Relaxed structures: YSc2Al2N5

In YSc2Al2N5, a fraction x of the Y atoms was replaced by Ga. Every composition used one cell of 20 atoms with 2 of these sites, and the atoms and the lattice relaxed.

YGaSc4Al4N10 (C2), relaxed in PBEsol (VASP):
{"group": "C2", "cell": {"a": 5.343, "b": 15.266, "c": 5.342, "beta": 109.97}, "sites": [["Al", "2a", 0, 0.2024, 0], ["Al", "2b", 0, 0.1084, 0.5], ["Al", "2b", 0, 0.3024, 0.5], ["Al", "2b", 0, 0.7027, 0.5], ["Ga", "2a", 0, 0.6027, 0], ["N", "4c", 0.2306, 0.1977, 0.7298], ["N", "4c", 0.2347, 0.2981, 0.2651], ["N", "4c", 0.2407, 0.4062, 0.7421], ["N", "4c", 0.2444, 0.0097, 0.7457], ["N", "4c", 0.2483, 0.114, 0.2499], ["Sc", "2a", 0, 0.0104, 0], ["Sc", "2a", 0, 0.4046, 0], ["Sc", "2b", 0, 0.5111, 0.5], ["Sc", "2b", 0, 0.9054, 0.5], ["Y", "2a", 0, 0.7964, 0]]}

GaSc2Al2N5 (C2/m), relaxed in r2SCAN (VASP):
{"group": "C2/m", "cell": {"a": 5.291, "b": 15.015, "c": 5.29, "beta": 110.89}, "sites": [["Al", "2b", 0, 0.5, 0], ["Al", "2c", 0, 0, 0.5], ["Al", "4h", 0, 0.4041, 0.5], ["Ga", "4g", 0, 0.0967, 0], ["N", "4i", 0.2459, 0.5, 0.7458], ["N", "8j", 0.2429, 0.4092, 0.2568], ["N", "8j", 0.2453, 0.3062, 0.7462], ["Sc", "4g", 0, 0.3045, 0], ["Sc", "4h", 0, 0.1954, 0.5]]}

GaSc2Al2N5 (C2/m), relaxed in PBEsol (VASP):
{"group": "C2/m", "cell": {"a": 5.277, "b": 14.962, "c": 5.276, "beta": 110.74}, "sites": [["Al", "2b", 0, 0.5, 0], ["Al", "2c", 0, 0, 0.5], ["Al", "4h", 0, 0.4033, 0.5], ["Ga", "4g", 0, 0.0974, 0], ["N", "4i", 0.2466, 0.5, 0.7466], ["N", "8j", 0.2427, 0.4086, 0.2571], ["N", "8j", 0.2454, 0.3052, 0.7464], ["Sc", "4g", 0, 0.3042, 0], ["Sc", "4h", 0, 0.1956, 0.5]]}
